Relaxed structures: In2AlGaSe6

A uniaxial stress strained In2AlGaSe6 along [11-20]. Positive strain is tensile. The atoms and the rest of the lattice relaxed, so that the only stress is the imposed one.

In2AlGaSe6 (R3m), relaxed in r2SCAN+D3(BJ) (VASP):
{"group": "R3m", "cell": {"a": 3.917, "c": 57.376}, "sites": [["Al", "3a", 0, 0, 0.9041], ["Ga", "3a", 0, 0, 0.404], ["In", "3a", 0, 0, 0.1675], ["In", "3a", 0, 0, 0.6673], ["Se", "3a", 0, 0, 0.0888], ["Se", "3a", 0, 0, 0.3632], ["Se", "3a", 0, 0, 0.4768], ["Se", "3a", 0, 0, 0.5881], ["Se", "3a", 0, 0, 0.8637], ["Se", "3a", 0, 0, 0.9765]]}

In2AlGaSe6 (R3m), relaxed in rev-vdW-DF2 (VASP):
{"group": "R3m", "cell": {"a": 3.951, "c": 57.413}, "sites": [["Al", "3a", 0, 0, 0.3044], ["Ga", "3a", 0, 0, 0.8043], ["In", "3a", 0, 0, 0.067], ["In", "3a", 0, 0, 0.5673], ["Se", "3a", 0, 0, 0.2635], ["Se", "3a", 0, 0, 0.3759], ["Se", "3a", 0, 0, 0.4896], ["Se", "3a", 0, 0, 0.763], ["Se", "3a", 0, 0, 0.8762], ["Se", "3a", 0, 0, 0.9888]]}

In2AlGaSe6 (R3m), -1.5% uniaxial strain along [11-20], relaxed in r2SCAN+D3(BJ) (VASP):
{"group": "Cm", "cell": {"a": 6.816, "b": 3.859, "c": 19.321, "beta": 97.03}, "sites": [["Al", "2a", 0.404, 0.5, 0.1121], ["Ga", "2a", 0.4026, 0, 0.6118], ["In", "2a", 0.1674, 0, 0.9026], ["In", "2a", 0.1681, 0.5, 0.402], ["Se", "2a", 0.0901, 0, 0.6665], ["Se", "2a", 0.0905, 0.5, 0.1644], ["Se", "2a", 0.3647, 0.5, 0.9913], ["Se", "2a", 0.3652, 0, 0.4898], ["Se", "2a", 0.4735, 0, 0.8301], ["Se", "2a", 0.4739, 0.5, 0.3294]]}

In2AlGaSe6 (R3m), -1.5% uniaxial strain along [11-20], relaxed in rev-vdW-DF2 (VASP):
{"group": "Cm", "cell": {"a": 6.876, "b": 3.892, "c": 19.355, "beta": 97.15}, "sites": [["Al", "2a", 0.4041, 0.5, 0.1128], ["Ga", "2a", 0.4031, 0, 0.6127], ["In", "2a", 0.1671, 0, 0.9019], ["In", "2a", 0.1675, 0.5, 0.4013], ["Se", "2a", 0.0913, 0, 0.6689], ["Se", "2a", 0.0914, 0.5, 0.1666], ["Se", "2a", 0.365, 0.5, 0.9907], ["Se", "2a", 0.3653, 0, 0.4892], ["Se", "2a", 0.4724, 0, 0.8284], ["Se", "2a", 0.4727, 0.5, 0.3276]]}

In2AlGaSe6 (R3m), -0.75% uniaxial strain along [11-20], relaxed in r2SCAN+D3(BJ) (VASP):
{"group": "Cm", "cell": {"a": 6.8, "b": 3.888, "c": 19.295, "beta": 96.89}, "sites": [["Al", "2a", 0.4045, 0.5, 0.1121], ["Ga", "2a", 0.4025, 0, 0.6119], ["In", "2a", 0.1676, 0.5, 0.402], ["In", "2a", 0.1678, 0, 0.9026], ["Se", "2a", 0.0887, 0, 0.6664], ["Se", "2a", 0.0898, 0.5, 0.1642], ["Se", "2a", 0.3639, 0, 0.4897], ["Se", "2a", 0.3646, 0.5, 0.9912], ["Se", "2a", 0.4752, 0.5, 0.3295], ["Se", "2a", 0.4754, 0, 0.8303]]}

In2AlGaSe6 (R3m), -0.75% uniaxial strain along [11-20], relaxed in rev-vdW-DF2 (VASP):
{"group": "Cm", "cell": {"a": 6.861, "b": 3.922, "c": 19.305, "beta": 96.99}, "sites": [["Al", "2a", 0.4043, 0.5, 0.113], ["Ga", "2a", 0.4036, 0, 0.6129], ["In", "2a", 0.1672, 0, 0.9019], ["In", "2a", 0.1673, 0.5, 0.4011], ["Se", "2a", 0.0903, 0.5, 0.1667], ["Se", "2a", 0.0904, 0, 0.669], ["Se", "2a", 0.3642, 0, 0.489], ["Se", "2a", 0.3643, 0.5, 0.9907], ["Se", "2a", 0.4742, 0.5, 0.3274], ["Se", "2a", 0.4742, 0, 0.8284]]}

In2AlGaSe6 (R3m), +0.75% uniaxial strain along [11-20], relaxed in r2SCAN+D3(BJ) (VASP):
{"group": "Cm", "cell": {"a": 6.769, "b": 3.947, "c": 19.215, "beta": 96.59}, "sites": [["Al", "2a", 0.0953, 0, 0.8875], ["Ga", "2a", 0.0969, 0.5, 0.3879], ["In", "2a", 0.3319, 0.5, 0.0975], ["In", "2a", 0.3327, 0, 0.5982], ["Se", "2a", 0.0211, 0.5, 0.1696], ["Se", "2a", 0.0219, 0, 0.6705], ["Se", "2a", 0.1362, 0, 0.0089], ["Se", "2a", 0.1379, 0.5, 0.5105], ["Se", "2a", 0.4127, 0, 0.8358], ["Se", "2a", 0.4134, 0.5, 0.3337]]}

In2AlGaSe6 (R3m), +0.75% uniaxial strain along [11-20], relaxed in rev-vdW-DF2 (VASP):
{"group": "Cm", "cell": {"a": 6.827, "b": 3.981, "c": 19.238, "beta": 96.63}, "sites": [["Al", "2a", 0.0953, 0, 0.8868], ["Ga", "2a", 0.0953, 0.5, 0.3869], ["In", "2a", 0.3328, 0.5, 0.0982], ["In", "2a", 0.3331, 0, 0.599], ["Se", "2a", 0.0221, 0.5, 0.1714], ["Se", "2a", 0.0225, 0, 0.6723], ["Se", "2a", 0.1372, 0, 0.0095], ["Se", "2a", 0.1382, 0.5, 0.5112], ["Se", "2a", 0.4113, 0.5, 0.3311], ["Se", "2a", 0.4121, 0, 0.8335]]}

In2AlGaSe6 (R3m), +1.5% uniaxial strain along [11-20], relaxed in r2SCAN+D3(BJ) (VASP):
{"group": "Cm", "cell": {"a": 6.752, "b": 3.976, "c": 19.171, "beta": 96.4}, "sites": [["Al", "2a", 0.0956, 0, 0.8874], ["Ga", "2a", 0.0958, 0.5, 0.3877], ["In", "2a", 0.3322, 0.5, 0.0976], ["In", "2a", 0.333, 0, 0.5983], ["Se", "2a", 0.0196, 0.5, 0.1696], ["Se", "2a", 0.0203, 0, 0.6705], ["Se", "2a", 0.1369, 0, 0.009], ["Se", "2a", 0.1386, 0.5, 0.5106], ["Se", "2a", 0.4137, 0.5, 0.3336], ["Se", "2a", 0.4143, 0, 0.8358]]}

In2AlGaSe6 (R3m), +1.5% uniaxial strain along [11-20], relaxed in rev-vdW-DF2 (VASP):
{"group": "Cm", "cell": {"a": 6.811, "b": 4.011, "c": 19.19, "beta": 96.37}, "sites": [["Al", "2a", 0.095, 0, 0.8866], ["Ga", "2a", 0.0949, 0.5, 0.3868], ["In", "2a", 0.3326, 0.5, 0.0983], ["In", "2a", 0.3334, 0, 0.5991], ["Se", "2a", 0.02, 0.5, 0.1714], ["Se", "2a", 0.0207, 0, 0.6724], ["Se", "2a", 0.1378, 0, 0.0095], ["Se", "2a", 0.1395, 0.5, 0.5113], ["Se", "2a", 0.4126, 0.5, 0.3311], ["Se", "2a", 0.4135, 0, 0.8335]]}

In2AlGaSe6 (R3m), +1.5% uniaxial strain along [11-20], other dimensions held, relaxed in r2SCAN+D3(BJ) (VASP):
{"group": "Cm", "cell": {"a": 6.785, "b": 3.976, "c": 19.248, "beta": 96.75}, "sites": [["Al", "2a", 0.0954, 0, 0.8878], ["Ga", "2a", 0.0958, 0.5, 0.3879], ["In", "2a", 0.3325, 0.5, 0.0974], ["In", "2a", 0.3331, 0, 0.598], ["Se", "2a", 0.0214, 0.5, 0.169], ["Se", "2a", 0.022, 0, 0.6698], ["Se", "2a", 0.1366, 0, 0.0091], ["Se", "2a", 0.1379, 0.5, 0.5105], ["Se", "2a", 0.4124, 0.5, 0.3341], ["Se", "2a", 0.413, 0, 0.8365]]}

In2AlGaSe6 (R3m), +1.5% uniaxial strain along [11-20], other dimensions held, relaxed in rev-vdW-DF2 (VASP):
{"group": "Cm", "cell": {"a": 6.844, "b": 4.011, "c": 19.273, "beta": 96.8}, "sites": [["Al", "2a", 0.0952, 0, 0.8869], ["Ga", "2a", 0.0949, 0.5, 0.3871], ["In", "2a", 0.3329, 0.5, 0.098], ["In", "2a", 0.3335, 0, 0.5988], ["Se", "2a", 0.0221, 0.5, 0.1707], ["Se", "2a", 0.0227, 0, 0.6717], ["Se", "2a", 0.1372, 0, 0.0095], ["Se", "2a", 0.1384, 0.5, 0.5113], ["Se", "2a", 0.411, 0.5, 0.3317], ["Se", "2a", 0.4122, 0, 0.8341]]}
